Relaxed structures: Y2Ag2MgSn

In Y2Ag2MgSn, every Ag atom was replaced by Li or Au. Each began in the structure of Y2Ag2MgSn, and the atoms and the lattice relaxed within its symmetry.

Y2Ag2MgSn (P3m1), relaxed in PBE (VASP):
{"group": "P3m1", "cell": {"a": 4.755, "c": 7.411}, "sites": [["Ag", "1a", 0, 0, 0.3038], ["Ag", "1c", "2/3", "1/3", 0.7868], ["Mg", "1a", 0, 0, 0.7351], ["Sn", "1c", "2/3", "1/3", 0.2272], ["Y", "1b", "1/3", "2/3", 0.0056], ["Y", "1b", "1/3", "2/3", 0.4996]]}

Y2Ag2MgSn (P3m1), relaxed in revPBE (GPAW):
{"group": "P3m1", "cell": {"a": 4.788, "c": 7.474}, "sites": [["Ag", "1a", 0, 0, 0.3044], ["Ag", "1c", "2/3", "1/3", 0.7867], ["Mg", "1a", 0, 0, 0.735], ["Sn", "1c", "2/3", "1/3", 0.2272], ["Y", "1b", "1/3", "2/3", 0.0052], ["Y", "1b", "1/3", "2/3", 0.4995]]}

Y2Ag2MgSn (P3m1), relaxed in LDA (SIESTA):
{"group": "P3m1", "cell": {"a": 4.65, "c": 7.177}, "sites": [["Ag", "1a", 0, 0, 0.3035], ["Ag", "1c", "2/3", "1/3", 0.7892], ["Mg", "1a", 0, 0, 0.7342], ["Sn", "1c", "2/3", "1/3", 0.2265], ["Y", "1b", "1/3", "2/3", 0.005], ["Y", "1b", "1/3", "2/3", 0.4996]]}

Y2Li2MgSn (P-6m2), unstable to distortion according to a learned potential, relaxed in revPBE (GPAW):
{"group": "P-6m2", "cell": {"a": 4.857, "c": 7.372}, "sites": [["Li", "1d", "1/3", "2/3", 0.5], ["Li", "1e", "2/3", "1/3", 0], ["Mg", "1f", "2/3", "1/3", 0.5], ["Sn", "1c", "1/3", "2/3", 0], ["Y", "2g", 0, 0, 0.2415]]}

Y2Li2MgSn (P-6m2), unstable to distortion according to a learned potential, relaxed in LDA (SIESTA):
{"group": "P-6m2", "cell": {"a": 4.717, "c": 7.119}, "sites": [["Li", "1d", "1/3", "2/3", 0.5], ["Li", "1e", "2/3", "1/3", 0], ["Mg", "1f", "2/3", "1/3", 0.5], ["Sn", "1c", "1/3", "2/3", 0], ["Y", "2g", 0, 0, 0.241]]}

Y2Au2MgSn (P3m1), relaxed in revPBE (GPAW):
{"group": "P3m1", "cell": {"a": 4.698, "c": 7.667}, "sites": [["Au", "1a", 0, 0, 0.3295], ["Au", "1c", "2/3", "1/3", 0.8005], ["Mg", "1a", 0, 0, 0.7216], ["Sn", "1c", "2/3", "1/3", 0.2185], ["Y", "1b", "1/3", "2/3", 0.4904], ["Y", "1b", "1/3", "2/3", 0.9975]]}

Y2Au2MgSn (P3m1), relaxed in LDA (SIESTA):
{"group": "P3m1", "cell": {"a": 4.57, "c": 7.377}, "sites": [["Au", "1a", 0, 0, 0.3249], ["Au", "1c", "2/3", "1/3", 0.7984], ["Mg", "1a", 0, 0, 0.723], ["Sn", "1c", "2/3", "1/3", 0.2185], ["Y", "1b", "1/3", "2/3", 0.4945], ["Y", "1b", "1/3", "2/3", 0.9987]]}

Y2Li2MgSn (P3m1), held on the lattice of Y2Ag2MgSn, relaxed in PBE (VASP):
{"group": "P3m1", "cell": {"a": 4.755, "c": 7.411}, "sites": [["Li", "1a", 0, 0, 0.2598], ["Li", "1c", "2/3", "1/3", 0.7592], ["Mg", "1a", 0, 0, 0.7597], ["Sn", "1c", "2/3", "1/3", 0.2599], ["Y", "1b", "1/3", "2/3", 0.0187], ["Y", "1b", "1/3", "2/3", 0.5007]]}

Y2Li2MgSn (started in P3m1), held on the lattice of Y2Ag2MgSn, relaxed in revPBE (GPAW):
{"group": "P-6m2", "cell": {"a": 4.788, "c": 7.474}, "sites": [["Li", "1d", "1/3", "2/3", 0.5], ["Li", "1e", "2/3", "1/3", 0], ["Mg", "1f", "2/3", "1/3", 0.5], ["Sn", "1c", "1/3", "2/3", 0], ["Y", "2g", 0, 0, 0.2406]]}

Y2Li2MgSn (P3m1), held on the lattice of Y2Ag2MgSn, relaxed in LDA (SIESTA):
{"group": "P3m1", "cell": {"a": 4.65, "c": 7.177}, "sites": [["Li", "1a", 0, 0, 0.2597], ["Li", "1c", "2/3", "1/3", 0.7597], ["Mg", "1a", 0, 0, 0.7596], ["Sn", "1c", "2/3", "1/3", 0.2597], ["Y", "1b", "1/3", "2/3", 0.019], ["Y", "1b", "1/3", "2/3", 0.5003]]}
